Computed properties of Tl4ZnHgSn2S8 (P2)

This crystal was built from Cs2HgSnS4 (C2) by replacing Cs by Tl, then replacing 50% of the Hg by Zn in an ordered pattern.

HSE06: hybrid DFT (VASP), gave the structure
r2SCAN: meta-GGA DFT (VASP), relaxed for itself
PET-OMat-S: machine-learned potential, relaxed for itself

Computing times, on virtual CPUs of a shared Intel Xeon server
Method | k-points | One run
HSE06 (VASP) | 3×2×2 | not given
r2SCAN (VASP) | 4×3×3 | not given
SCAN+rVV10 (VASP) | 4×3×3 | not given
GLLB-SC (GPAW) | 4×3×3 | 4.9 min on 2 CPUs
DD-RSH-CAM (VASP) | 2×2×2 | not given
PET-OMat-S | n/a | under 1 s on 1 CPU
One run is the wall time to compute the 16-atom cell from scratch, at fixed geometry with those k-points, plus any analysis of its bands, orbitals and charges, which differs between methods. One run of DD-RSH-CAM (VASP) leaves out the run for its permittivity. Semilocal runs correct the energies, forces and stresses of HSE06 (VASP) for a coarse k-mesh, and a single run's time leaves them out.

Spin-orbit coupling is left out of the properties listed below, though the crystal holds Hg and Tl. The formation energy's elemental references include the S8 molecule. The HSE06 k-mesh is coarse, which can put its gap about 0.05 eV off.

data_Tl4ZnHgSn2S8
_symmetry_space_group_name_H-M 'P2'
_symmetry_Int_Tables_number 3
_cell_length_a 7.1
_cell_length_b 8.961
_cell_length_c 7.197
_cell_angle_alpha 90
_cell_angle_beta 94.9
_cell_angle_gamma 90
loop_
_atom_site_label
_atom_site_fract_x
_atom_site_fract_y
_atom_site_fract_z
S1 0.2457 0.9644 0.6598
S2 0.7286 0.446 0.172
S3 0.3323 0.1657 0.2316
S4 0.1669 0.6874 0.2721
Sn1 0 0.8132 0.5
Sn2 0.5 0.2884 0
Tl1 0 0.9783 0
Tl2 0.5 0.5241 0.5
Tl3 0 0.2636 0.5
Tl4 0.5 0.7862 0
Zn1 0.5 0.0541 0.5
Hg1 0 0.5085 0

Band gap (eV): HSE06 gives 2.55, r2SCAN gives 1.96
Formation energy (eV/atom): HSE06 gives −0.442, r2SCAN gives −0.500, PET-OMat-S gives −0.407
Volume per atom (Å³): HSE06 gives 28.52, r2SCAN gives 27.54, PET-OMat-S gives 28.99
Harmonic-mean electron mass (m_e): r2SCAN gives 0.681

In HSE06 the gap is indirect. GLLB-SC in the program GPAW disagrees on the harmonic-mean electron mass, giving 0.922 m_e.

At 0 K, PET-OMat-S finds a vibration that is very soft or unstable. Its HSE06 energy of mixing from Tl2HgSnS4 and Tl2ZnSnS4 in the C2 structure is +9 meV/atom.